Relaxed structures: CsCu3O2

In CsCu3O2, one Cu atom in 18 was replaced by Mn, Ni or Zn. All runs used one cell of 36 atoms, in which the atoms and the lattice relaxed.

CsCu3O2 (P-3m1), relaxed in HSE06:
{"group": "P-3m1", "cell": {"a": 5.288, "c": 5.595}, "sites": [["Cs", "1a", 0, 0, 0], ["Cu", "3f", 0, 0.5, 0.5], ["O", "2d", "1/3", "2/3", 0.3194]]}

CsCu3O2 (P-3m1), relaxed in PBEsol:
{"group": "P-3m1", "cell": {"a": 5.067, "c": 5.524}, "sites": [["Cs", "1a", 0, 0, 0], ["Cu", "3f", 0, 0.5, 0.5], ["O", "2d", "1/3", "2/3", 0.3001]]}

CsCu3O2 (P-3m1), relaxed in HISS:
{"group": "P-3m1", "cell": {"a": 5.314, "c": 5.489}, "sites": [["Cs", "1a", 0, 0, 0], ["Cu", "3f", 0, 0.5, 0.5], ["O", "2d", "1/3", "2/3", 0.3215]]}

Mn substituting for Cu in CsCu3O2 (P-3m1), 1 in 18, spin-polarized, relaxed in HSE06:
{"group": "C2/m", "cell": {"a": 9.203, "b": 16.006, "c": 11.255, "beta": 90.72}, "sites": [["Cs", "4i", 0.0067, 0.5, 0.7499], ["Cs", "8j", 0.0011, 0.1765, 0.7468], ["Cu", "2c", 0, 0, 0.5], ["Cu", "4e", 0.25, 0.25, 0], ["Cu", "4f", 0.25, 0.25, 0.5], ["Cu", "4g", 0, 0.3296, 0], ["Cu", "4h", 0, 0.3331, 0.5], ["Cu", "8j", 0.244, 0.4144, 0.0099], ["Cu", "8j", 0.2491, 0.4163, 0.5023], ["Mn", "2a", 0, 0, 0], ["O", "4i", 0.1705, 0, 0.5853], ["O", "4i", 0.1801, 0, 0.0788], ["O", "8j", 0.1633, 0.3285, 0.0944], ["O", "8j", 0.1674, 0.3323, 0.5897]]}

Mn substituting for Cu in CsCu3O2 (P-3m1), 1 in 18, spin-polarized, relaxed in PBEsol:
{"group": "C2/m", "cell": {"a": 8.799, "b": 15.239, "c": 11.115, "beta": 90.27}, "sites": [["Cs", "4i", 0.0034, 0.5, 0.2499], ["Cs", "8j", 0.0002, 0.171, 0.247], ["Cu", "2a", 0, 0, 0], ["Cu", "4e", 0.25, 0.25, 0], ["Cu", "4f", 0.25, 0.25, 0.5], ["Cu", "4g", 0, 0.3335, 0], ["Cu", "4h", 0, 0.3317, 0.5], ["Cu", "8j", 0.2479, 0.4156, 0.5057], ["Cu", "8j", 0.2499, 0.4167, 0.0002], ["Mn", "2c", 0, 0, 0.5], ["O", "4i", 0.1675, 0, 0.0985], ["O", "4i", 0.1742, 0, 0.5958], ["O", "8j", 0.1639, 0.3306, 0.6019], ["O", "8j", 0.1671, 0.3332, 0.0991]]}

Mn substituting for Cu in CsCu3O2 (P-3m1), 1 in 18, spin-polarized, relaxed in r2SCAN:
{"group": "C2/m", "cell": {"a": 8.886, "b": 15.371, "c": 11.249, "beta": 90.14}, "sites": [["Cs", "4i", 0.003, 0.5, 0.25], ["Cs", "8j", 0.0004, 0.1718, 0.7532], ["Cu", "2a", 0, 0, 0], ["Cu", "4e", 0.25, 0.25, 0], ["Cu", "4f", 0.25, 0.25, 0.5], ["Cu", "4g", 0, 0.3337, 0], ["Cu", "4h", 0, 0.3311, 0.5], ["Cu", "8j", 0.2461, 0.4154, 0.5053], ["Cu", "8j", 0.25, 0.4167, 0.0001], ["Mn", "2c", 0, 0, 0.5], ["O", "4i", 0.1671, 0, 0.096], ["O", "4i", 0.1755, 0, 0.5931], ["O", "8j", 0.1633, 0.3303, 0.5997], ["O", "8j", 0.1668, 0.3333, 0.0964]]}

Mn substituting for Cu in CsCu3O2 (P-3m1), 1 in 18, spin-polarized, relaxed in HISS:
{"group": "C2/m", "cell": {"a": 9.153, "b": 16.368, "c": 11.09, "beta": 92.91}, "sites": [["Cs", "4i", 0.0117, 0.5, 0.2501], ["Cs", "8j", 0.0029, 0.1829, 0.2463], ["Cu", "2a", 0, 0, 0], ["Cu", "4e", 0.25, 0.25, 0], ["Cu", "4f", 0.25, 0.25, 0.5], ["Cu", "4g", 0, 0.3324, 0], ["Cu", "4h", 0, 0.3276, 0.5], ["Cu", "8j", 0.2415, 0.4132, 0.5174], ["Cu", "8j", 0.248, 0.4158, 0.0059], ["Mn", "2c", 0, 0, 0.5], ["O", "4i", 0.1794, 0, 0.0785], ["O", "4i", 0.1914, 0, 0.5664], ["O", "8j", 0.1675, 0.3258, 0.5961], ["O", "8j", 0.1727, 0.331, 0.0895]]}

Ni substituting for Cu in CsCu3O2 (P-3m1), 1 in 18, spin-polarized, relaxed in HSE06:
{"group": "C2/m", "cell": {"a": 9.142, "b": 15.907, "c": 11.181, "beta": 90.23}, "sites": [["Cs", "4i", 0.002, 0.5, 0.2502], ["Cs", "8j", 0.0011, 0.1671, 0.7503], ["Cu", "2c", 0, 0, 0.5], ["Cu", "4e", 0.25, 0.25, 0], ["Cu", "4f", 0.25, 0.25, 0.5], ["Cu", "4g", 0, 0.3336, 0], ["Cu", "4h", 0, 0.3332, 0.5], ["Cu", "8j", 0.2481, 0.0839, 0.9996], ["Cu", "8j", 0.2498, 0.4166, 0.5006], ["Ni", "2a", 0, 0, 0], ["O", "4i", 0.1658, 0, 0.0896], ["O", "4i", 0.168, 0, 0.5897], ["O", "8j", 0.1673, 0.3333, 0.0904], ["O", "8j", 0.1673, 0.3331, 0.5906]]}

Ni substituting for Cu in CsCu3O2 (P-3m1), 1 in 18, spin-polarized, relaxed in PBEsol:
{"group": "C2/m", "cell": {"a": 8.708, "b": 15.198, "c": 11.087, "beta": 90.24}, "sites": [["Cs", "4i", 0, 0.5, 0.2505], ["Cs", "8j", 0.0012, 0.1646, 0.7503], ["Cu", "2c", 0, 0, 0.5], ["Cu", "4e", 0.25, 0.25, 0], ["Cu", "4f", 0.25, 0.25, 0.5], ["Cu", "4g", 0, 0.3352, 0], ["Cu", "4h", 0, 0.3332, 0.5], ["Cu", "8j", 0.2453, 0.0833, 0.9997], ["Cu", "8j", 0.2498, 0.4167, 0.5003], ["Ni", "2a", 0, 0, 0], ["O", "4i", 0.164, 0, 0.1007], ["O", "4i", 0.1682, 0, 0.6001], ["O", "8j", 0.1678, 0.3332, 0.6005], ["O", "8j", 0.1681, 0.3339, 0.0995]]}

Ni substituting for Cu in CsCu3O2 (P-3m1), 1 in 18, spin-polarized, relaxed in r2SCAN:
{"group": "C2/m", "cell": {"a": 8.795, "b": 15.34, "c": 11.2, "beta": 90.14}, "sites": [["Cs", "4i", 0.0006, 0.5, 0.75], ["Cs", "8j", 0.0009, 0.1661, 0.2502], ["Cu", "2a", 0, 0, 0], ["Cu", "4e", 0.25, 0.25, 0], ["Cu", "4f", 0.25, 0.25, 0.5], ["Cu", "4g", 0, 0.3332, 0], ["Cu", "4h", 0, 0.3346, 0.5], ["Cu", "8j", 0.246, 0.0836, 0.4999], ["Cu", "8j", 0.2499, 0.4167, 0.0003], ["Ni", "2c", 0, 0, 0.5], ["O", "4i", 0.1645, 0, 0.5983], ["O", "4i", 0.1679, 0, 0.0976], ["O", "8j", 0.1675, 0.3332, 0.098], ["O", "8j", 0.1678, 0.3338, 0.5973]]}

Ni substituting for Cu in CsCu3O2 (P-3m1), 1 in 18, spin-polarized, relaxed in HISS:
{"group": "C2/m", "cell": {"a": 9.195, "b": 15.957, "c": 10.986, "beta": 90.41}, "sites": [["Cs", "4i", 0.0025, 0.5, 0.2504], ["Cs", "8j", 0.0022, 0.1668, 0.7498], ["Cu", "2c", 0, 0, 0.5], ["Cu", "4e", 0.25, 0.25, 0], ["Cu", "4f", 0.25, 0.25, 0.5], ["Cu", "4g", 0, 0.3334, 0], ["Cu", "4h", 0, 0.333, 0.5], ["Cu", "8j", 0.2494, 0.0832, 0.999], ["Cu", "8j", 0.2495, 0.4165, 0.5014], ["Ni", "2a", 0, 0, 0], ["O", "4i", 0.1663, 0, 0.0888], ["O", "4i", 0.1686, 0, 0.5877], ["O", "8j", 0.1671, 0.3329, 0.5898], ["O", "8j", 0.1674, 0.3333, 0.0893]]}

Zn substituting for Cu in CsCu3O2 (P-3m1), 1 in 18, spin-polarized, relaxed in HSE06:
{"group": "C2/m", "cell": {"a": 9.167, "b": 15.992, "c": 11.28, "beta": 90.49}, "sites": [["Cs", "4i", 0.0036, 0.5, 0.7493], ["Cs", "8j", 0.0008, 0.1737, 0.7462], ["Cu", "2c", 0, 0, 0.5], ["Cu", "4e", 0.25, 0.25, 0], ["Cu", "4f", 0.25, 0.25, 0.5], ["Cu", "4g", 0, 0.3309, 0], ["Cu", "4h", 0, 0.3331, 0.5], ["Cu", "8j", 0.2442, 0.4157, 0.0015], ["Cu", "8j", 0.2493, 0.4164, 0.5018], ["O", "4i", 0.1699, 0, 0.5863], ["O", "4i", 0.1835, 0, 0.0917], ["O", "8j", 0.166, 0.3312, 0.0914], ["O", "8j", 0.1675, 0.3325, 0.5897], ["Zn", "2a", 0, 0, 0]]}

Zn substituting for Cu in CsCu3O2 (P-3m1), 1 in 18, spin-polarized, relaxed in PBEsol:
{"group": "C2/m", "cell": {"a": 8.773, "b": 15.237, "c": 11.144, "beta": 90.2}, "sites": [["Cs", "4i", 0.0014, 0, 0.2492], ["Cs", "8j", 0.0005, 0.3307, 0.2464], ["Cu", "2b", 0, 0.5, 0], ["Cu", "4e", 0.25, 0.25, 0], ["Cu", "4f", 0.25, 0.25, 0.5], ["Cu", "4g", 0, 0.1667, 0], ["Cu", "4h", 0, 0.1672, 0.5], ["Cu", "8j", 0.2474, 0.0833, 0.5044], ["Cu", "8j", 0.2498, 0.0834, 0.9995], ["O", "4i", 0.1669, 0.5, 0.9016], ["O", "4i", 0.1819, 0.5, 0.3895], ["O", "8j", 0.1662, 0.1669, 0.9008], ["O", "8j", 0.1671, 0.1661, 0.4019], ["Zn", "2d", 0, 0.5, 0.5]]}

Zn substituting for Cu in CsCu3O2 (P-3m1), 1 in 18, spin-polarized, relaxed in r2SCAN:
{"group": "C2/m", "cell": {"a": 8.831, "b": 15.357, "c": 11.278, "beta": 90.23}, "sites": [["Cs", "4i", 0.003, 0, 0.7493], ["Cs", "8j", 0.0002, 0.3309, 0.7468], ["Cu", "2d", 0, 0.5, 0.5], ["Cu", "4e", 0.25, 0.25, 0], ["Cu", "4f", 0.25, 0.25, 0.5], ["Cu", "4g", 0, 0.1669, 0], ["Cu", "4h", 0, 0.1668, 0.5], ["Cu", "8j", 0.2478, 0.0832, 0.0049], ["Cu", "8j", 0.2496, 0.0834, 0.4991], ["O", "4i", 0.1673, 0.5, 0.4042], ["O", "4i", 0.1816, 0.5, 0.8911], ["O", "8j", 0.1662, 0.167, 0.4028], ["O", "8j", 0.1674, 0.1659, 0.9044], ["Zn", "2b", 0, 0.5, 0]]}

Zn substituting for Cu in CsCu3O2 (P-3m1), 1 in 18, spin-polarized, relaxed in HISS:
{"group": "C2/m", "cell": {"a": 9.179, "b": 16.255, "c": 11.084, "beta": 91.88}, "sites": [["Cs", "4i", 0.0075, 0.5, 0.2492], ["Cs", "8j", 0.0021, 0.1804, 0.2459], ["Cu", "2a", 0, 0, 0], ["Cu", "4e", 0.25, 0.25, 0], ["Cu", "4f", 0.25, 0.25, 0.5], ["Cu", "4g", 0, 0.3325, 0], ["Cu", "4h", 0, 0.3288, 0.5], ["Cu", "8j", 0.2414, 0.4144, 0.5097], ["Cu", "8j", 0.2482, 0.4159, 0.0051], ["O", "4i", 0.1761, 0, 0.08], ["O", "4i", 0.1902, 0, 0.5786], ["O", "8j", 0.1669, 0.3282, 0.5935], ["O", "8j", 0.1701, 0.3313, 0.0894], ["Zn", "2c", 0, 0, 0.5]]}
